Crystal record: Co4Cu3Ag (P-6m2)

This crystal was built from CoAg (P-6m2; itself made from Ag by substitution) by replacing 75% of the Ag by Cu in an ordered pattern.

We optimised the atoms and lattice with plane-wave LDA in GPAW, keeping the symmetry. We then ran all-electron WC (FLEUR) on the result. For comparison we relaxed it with the machine-learned potential PET-OMat-S.

Computing times, on virtual CPUs of a shared server
Method | k-points | One run
LDA (GPAW) | 9×8×8 | 2.2 min on 8 CPUs
WC (FLEUR) | 9×8×8 | not given
PET-OMat-S | n/a | under 1 s on 1 CPU
One run is the wall time to compute the 8-atom cell from scratch, at fixed geometry with those k-points, plus any analysis of its bands, orbitals and charges, which differs between methods.

The density of states is a broadened average over interpolated bands, and can be 20% or more from the value at the Fermi level itself. The spins were started parallel, and another order may lie lower.

The crystal is hexagonal, P-6m2 (No. 187), with a = 4.971 Å, c = 4.192 Å. Its sites are Co 1c (1/3, 2/3, 0), 3j (0.3197, 0.1598, 0); Cu 3k (0.1673, 0.3346, 1/2); Ag 1f (2/3, 1/3, 1/2).

Property | LDA | PET-OMat-S | WC
Formation energy (eV/atom) | 0.267 | 0.249 | n/a
Spin moment per atom (μB) | 0.74 | n/a | 0.79
Volume per atom (Å³) | 11.21 | 12.15 | n/a
Bulk modulus (GPa) | n/a | 156 | n/a
Density of states within 0.4 eV of E_F (states/eV per atom) | 1.11 | n/a | 1.02

It has no band gap in LDA, and the states at the Fermi level are mainly Co d.

At 0 K, PET-OMat-S finds no imaginary vibration in a supercell of 64 atoms. In LDA it is unstable against its elements.